Relaxed structures: Cd3HgZnTe5

In Cd3HgZnTe5, one Cd atom in 9 (site 3 of 3) was replaced by Ga, In or Sb. All runs used one cell of 30 atoms, in which the atoms and the lattice relaxed.

Ga substituting for Cd (site 3 of 3) in Cd3HgZnTe5 (Cm), 1 in 9, relaxed in PBEsol:
30
Lattice="7.5481 -6.7598 0.0073 7.5481 6.7598 0.0073 -5.4802 0 9.6462" pbc="T T T"
Cd 7.559 -2.253 0.066
Cd -0.028 -0.007 0.137
Cd 7.52 2.26 0.145
Te 10.38 -2.253 0.352
Te 2.76 -0.016 0.449
Te 10.308 2.269 0.457
Cd 11.045 0.008 1.926
Cd 3.497 2.246 1.918
Cd 3.496 -2.253 1.971
Te 6.248 -2.253 2.557
Te -1.33 0.017 2.624
Te 6.218 2.237 2.631
Zn 6.881 -4.47 3.888
Zn 6.881 -0.036 3.888
Zn 6.841 4.507 3.897
Te 1.9 -2.253 4.284
Te 9.484 -0.009 4.268
Te 1.936 2.263 4.26
Hg 2.707 -4.505 5.755
Hg 2.707 -0.001 5.755
Hg 2.725 4.507 5.756
Te 5.532 -4.427 6.18
Te 5.532 -0.079 6.18
Te 5.513 4.507 6.17
Ga 6.224 -2.253 7.639
Cd -1.343 0.02 7.66
Cd 6.205 2.233 7.667
Te 1.388 -4.527 8.244
Te 1.388 0.021 8.244
Te 1.303 4.507 8.226

In substituting for Cd (site 3 of 3) in Cd3HgZnTe5 (Cm), 1 in 9, relaxed in PBEsol:
30
Lattice="7.5368 -6.8156 0.0086 7.5368 6.8156 0.0086 -5.4702 0 9.7035" pbc="T T T"
Cd 7.516 -2.272 0.093
Cd -0.005 0.019 0.132
Cd 7.532 2.253 0.141
Te 10.321 -2.272 0.497
Te 2.784 -0.011 0.458
Te 10.321 2.283 0.467
Cd 3.471 -2.272 1.977
Cd 11.029 0.036 1.975
Cd 3.492 2.236 1.967
Te 6.222 -2.272 2.592
Te -1.31 0.004 2.618
Te 6.227 2.268 2.627
Zn 6.858 -4.528 3.875
Zn 6.858 -0.016 3.875
Zn 6.842 4.544 3.904
Te 1.908 -2.272 4.319
Te 9.456 -0.006 4.31
Te 1.919 2.278 4.301
Hg 2.655 -4.547 5.787
Hg 2.655 0.003 5.787
Hg 2.724 4.544 5.75
Te 5.498 -4.577 6.156
Te 5.498 0.033 6.156
Te 5.516 4.544 6.182
In 6.207 -2.272 7.685
Cd -1.34 -0.018 7.701
Cd 6.197 2.29 7.71
Te 1.392 -4.551 8.309
Te 1.392 0.007 8.309
Te 1.448 4.544 8.304

Sb substituting for Cd (site 3 of 3) in Cd3HgZnTe5 (Cm), 1 in 9, relaxed in PBEsol:
30
Lattice="7.5443 -6.8284 0.0525 7.5443 6.8284 0.0525 -5.4188 0 9.7157" pbc="T T T"
Cd 7.597 -2.276 0.181
Cd 0.048 0.047 0.16
Cd 7.592 2.229 0.212
Te 10.392 -2.276 0.528
Te 2.826 0.034 0.527
Te 10.37 2.242 0.579
Cd 3.489 -2.276 1.979
Cd 3.494 2.31 2.039
Cd 11.038 -0.033 2.092
Te -1.298 -0.024 2.618
Te 6.227 -2.276 2.65
Te 6.247 2.301 2.671
Zn 6.858 -4.554 3.893
Zn 6.858 0.002 3.893
Zn 6.894 4.552 3.963
Te 1.945 -2.276 4.347
Te 9.444 -0.05 4.419
Te 1.9 2.326 4.366
Hg 2.563 -4.578 5.831
Hg 2.563 0.026 5.831
Hg 2.803 4.552 5.847
Te 5.427 -4.717 6.112
Te 5.427 0.165 6.112
Te 5.598 4.552 6.268
Sb 6.385 -2.276 7.438
Cd -1.297 -0.011 7.754
Cd 6.247 2.287 7.806
Te 1.434 -4.548 8.398
Te 1.434 -0.005 8.398
Te 1.644 4.552 8.435
